Relaxed structures: V3Ge

In V3Ge, one Ge atom in 8 was replaced by Mo, Ru or Pd. All runs used one cell of 32 atoms, in which the atoms and the lattice relaxed.

Mo substituting for Ge in V3Ge (Pm-3n), 1 in 8, relaxed in r2SCAN:
{"group": "Im-3", "cell": {"a": 9.485}, "sites": [["Ge", "6b", 0, 0, 0.5], ["Ge", "8c", 0.25, 0.25, 0.25], ["Mo", "2a", 0, 0, 0], ["V", "24g", 0, 0.1242, 0.2525], ["V", "24g", 0, 0.3759, 0.2478]]}

Mo substituting for Ge in V3Ge (Pm-3n), 1 in 8, relaxed in PBEsol:
{"group": "Im-3", "cell": {"a": 9.422}, "sites": [["Ge", "6b", 0, 0, 0.5], ["Ge", "8c", 0.25, 0.25, 0.25], ["Mo", "2a", 0, 0, 0], ["V", "24g", 0, 0.1244, 0.2521], ["V", "24g", 0, 0.3761, 0.248]]}

Mo substituting for Ge in V3Ge (Pm-3n), 1 in 8, relaxed in HSE06:
{"group": "Im-3", "cell": {"a": 9.442}, "sites": [["Ge", "6b", 0, 0, 0.5], ["Ge", "8c", 0.25, 0.25, 0.25], ["Mo", "2a", 0, 0, 0], ["V", "24g", 0, 0.1233, 0.2533], ["V", "24g", 0, 0.3752, 0.2473]]}

Ru substituting for Ge in V3Ge (Pm-3n), 1 in 8, relaxed in r2SCAN:
{"group": "Im-3", "cell": {"a": 9.467}, "sites": [["Ge", "6b", 0, 0, 0.5], ["Ge", "8c", 0.25, 0.25, 0.25], ["Ru", "2a", 0, 0, 0], ["V", "24g", 0, 0.1231, 0.2514], ["V", "24g", 0, 0.3743, 0.2471]]}

Ru substituting for Ge in V3Ge (Pm-3n), 1 in 8, relaxed in PBEsol:
{"group": "Im-3", "cell": {"a": 9.405}, "sites": [["Ge", "6b", 0, 0, 0.5], ["Ge", "8c", 0.25, 0.25, 0.25], ["Ru", "2a", 0, 0, 0], ["V", "24g", 0, 0.1235, 0.2509], ["V", "24g", 0, 0.3744, 0.2475]]}

Ru substituting for Ge in V3Ge (Pm-3n), 1 in 8, relaxed in HSE06:
{"group": "Im-3", "cell": {"a": 9.425}, "sites": [["Ge", "6b", 0, 0, 0.5], ["Ge", "8c", 0.25, 0.25, 0.25], ["Ru", "2a", 0, 0, 0], ["V", "24g", 0, 0.1223, 0.2524], ["V", "24g", 0, 0.3737, 0.2462]]}

Pd substituting for Ge in V3Ge (Pm-3n), 1 in 8, relaxed in r2SCAN:
{"group": "Im-3", "cell": {"a": 9.481}, "sites": [["Ge", "6b", 0, 0, 0.5], ["Ge", "8c", 0.25, 0.25, 0.25], ["Pd", "2a", 0, 0, 0], ["V", "24g", 0, 0.1233, 0.2549], ["V", "24g", 0, 0.3728, 0.2469]]}

Pd substituting for Ge in V3Ge (Pm-3n), 1 in 8, relaxed in PBEsol:
{"group": "Im-3", "cell": {"a": 9.417}, "sites": [["Ge", "6b", 0, 0, 0.5], ["Ge", "8c", 0.25, 0.25, 0.25], ["Pd", "2a", 0, 0, 0], ["V", "24g", 0, 0.124, 0.2542], ["V", "24g", 0, 0.3723, 0.2473]]}

Pd substituting for Ge in V3Ge (Pm-3n), 1 in 8, relaxed in HSE06:
{"group": "Im-3", "cell": {"a": 9.442}, "sites": [["Ge", "6b", 0, 0, 0.5], ["Ge", "8c", 0.25, 0.25, 0.25], ["Pd", "2a", 0, 0, 0], ["V", "24g", 0, 0.1226, 0.257], ["V", "24g", 0, 0.3722, 0.2455]]}
